Relaxed structures: CsIn3

In CsIn3, a fraction x of the Cs atoms was replaced by Rb. Every composition used one cell of 12 atoms with 3 of these sites, and the atoms and the lattice relaxed.

CsIn3 (I-4m2), relaxed in PBEsol (VASP):
{"group": "I-4m2", "cell": {"a": 7.059, "c": 16.751}, "sites": [["Cs", "2a", 0, 0, 0], ["Cs", "4f", 0, 0.5, 0.1267], ["In", "2b", 0, 0, 0.5], ["In", "8i", 0, 0.2066, 0.7804], ["In", "8i", 0, 0.3016, 0.6093]]}

Cs2RbIn9 (I-4m2), relaxed in r2SCAN (VASP):
{"group": "I-4m2", "cell": {"a": 7.147, "c": 16.729}, "sites": [["Cs", "4f", 0, 0.5, 0.1273], ["In", "2b", 0, 0, 0.5], ["In", "8i", 0, 0.2067, 0.7801], ["In", "8i", 0, 0.3039, 0.6082], ["Rb", "2a", 0, 0, 0]]}

CsRb2In9 (I-4m2), relaxed in r2SCAN (VASP):
{"group": "I-4m2", "cell": {"a": 7.094, "c": 16.869}, "sites": [["Cs", "2a", 0, 0, 0], ["In", "2b", 0, 0, 0.5], ["In", "8i", 0, 0.206, 0.7799], ["In", "8i", 0, 0.3023, 0.609], ["Rb", "4f", 0, 0.5, 0.1258]]}

RbIn3 (I-4m2), relaxed in PBEsol (VASP):
{"group": "I-4m2", "cell": {"a": 7.048, "c": 16.532}, "sites": [["In", "2b", 0, 0, 0.5], ["In", "8i", 0, 0.2056, 0.7816], ["In", "8i", 0, 0.3019, 0.6081], ["Rb", "2a", 0, 0, 0], ["Rb", "4f", 0, 0.5, 0.1252]]}

RbIn3 (I-4m2), relaxed in r2SCAN (VASP):
{"group": "I-4m2", "cell": {"a": 7.106, "c": 16.666}, "sites": [["In", "2b", 0, 0, 0.5], ["In", "8i", 0, 0.2057, 0.7807], ["In", "8i", 0, 0.3033, 0.608], ["Rb", "2a", 0, 0, 0], ["Rb", "4f", 0, 0.5, 0.1255]]}
